HfTi5Zr2O2 (I4/mmm)

HfTi5Zr2O2 was modelled from Hf3ZrO (Pm-3m) by replacing 83.3% of the Hf by Ti in an ordered pattern.

Structure relaxed by r2SCAN in the program VASP. Also run on that structure: the hybrid HSE06 (VASP). Relaxed separately: PBEsol (Quantum ESPRESSO) and the machine-learned potential MACE-MPA-0.

Computing times, on virtual CPUs of a shared Intel Xeon server
Method | k-points | One run
r2SCAN (VASP) | 7×7×7 | not given
r2SCAN (GPAW) | 7×7×7 | 18 min on 8 CPUs
PBEsol (Quantum ESPRESSO) | 7×7×7 | not given
LAK (VASP) | 7×7×7 | not given
HSE06 (VASP) | 6×6×6 | not given
MACE-MPA-0 | n/a | under 1 s on 1 CPU
PBEsol+DMFT (w2dynamics) | 8×8×8 | not given
One run is the wall time to compute the 10-atom cell from scratch, at fixed geometry with those k-points, plus any analysis of its bands, orbitals and charges, which differs between methods. HSE06 (VASP) takes its exact exchange from every second k-point along each axis. DMFT's k-points and times are for primitive cells, which can have fewer atoms, and one run covers its bands and all the iterations of its loop.

HSE06 tends to make a metal's bands too wide and its moments too large, so a GGA is often nearer to measurement. The density of states is a broadened average over interpolated bands, and can be 20% or more from the value at the Fermi level itself.

The crystal is tetragonal (I4/mmm). Its primitive cell in fractional coordinates:
a, b, c = 6.09, 6.09, 6.09 Å; α, β, γ = 59.29°, 88.78°, 59.29°
O 0.245 0.5 0.745
O 0.755 0.5 0.255
Zr 0 0 0
Zr 0.5 0 0.5
Ti 0 0.5 0
Ti 0.5 0.5 0.5
Ti 0.5 0 0
Ti 0 0 0.5
Ti 0 0.5 0.5
Hf 0.5 0.5 0

Method | Formation energy (eV/atom) | Volume per atom (Å³) | Bulk modulus (GPa) | Density of states within 0.4 eV of E_F (states/eV per atom)
r2SCAN | −1.135 | 15.80 | n/a | 0.81
HSE06 | n/a | n/a | n/a | 0.54
PBEsol | −1.126 | 15.27 | n/a | 0.92
MACE-MPA-0 | −1.064 | 15.77 | 125 | n/a

It has no band gap in r2SCAN, and the states at the Fermi level are mainly Ti d. It has none in HSE06 either. Dynamical mean-field theory (PBEsol+DMFT in w2dynamics; U = 4.6 eV and J = 0.57 eV on Ti d; a static U of 8 eV on O p) describes the paramagnet at 600 K. Such results depend on U and J, and some true Mott insulators stay metals. The paramagnet is a Fermi liquid. It has a mass enhancement of 1.2 and no large unscreened d moment.

At 0 K, MACE-MPA-0 finds it unstable, with imaginary vibration at the zone centre (down to 26i cm⁻¹). Its r2SCAN energy of mixing from Hf3ZrO and Ti3ZrO in the Pm-3m structure is +11 meV/atom.